Relaxed structures: Pb2Si3C3Sn2

In Pb2Si3C3Sn2, every Pb atom was replaced by Ti or Nb. Each began in the structure of Pb2Si3C3Sn2, and the atoms and the lattice relaxed within its symmetry.

Nb2Si3C3Sn2 (P3m1), unstable to distortion according to a learned potential, relaxed in rev-vdW-DF2 (VASP):
{"group": "P3m1", "cell": {"a": 3.137, "c": 18.133}, "sites": [["C", "1b", "1/3", "2/3", 0.5417], ["C", "1b", "1/3", "2/3", 0.9736], ["C", "1c", "2/3", "1/3", 0.1123], ["Nb", "1a", 0, 0, 0.2978], ["Nb", "1c", "2/3", "1/3", 0.7632], ["Si", "1a", 0, 0, 0.1494], ["Si", "1b", "1/3", "2/3", 0.8705], ["Si", "1c", "2/3", "1/3", 0.0091], ["Sn", "1b", "1/3", "2/3", 0.4257], ["Sn", "1c", "2/3", "1/3", 0.6067]]}

Ti2Si3C3Sn2 (P3m1), held on the lattice of Pb2Si3C3Sn2, spin-polarized, relaxed in rev-vdW-DF2 (VASP):
{"group": "P3m1", "cell": {"a": 3.242, "c": 20.618}, "sites": [["C", "1b", "1/3", "2/3", 0.5868], ["C", "1b", "1/3", "2/3", 0.9616], ["C", "1c", "2/3", "1/3", 0.0832], ["Si", "1a", 0, 0, 0.115], ["Si", "1b", "1/3", "2/3", 0.8704], ["Si", "1c", "2/3", "1/3", 0.9918], ["Sn", "1b", "1/3", "2/3", 0.4816], ["Sn", "1c", "2/3", "1/3", 0.6379], ["Ti", "1a", 0, 0, 0.2429], ["Ti", "1c", "2/3", "1/3", 0.779]]}
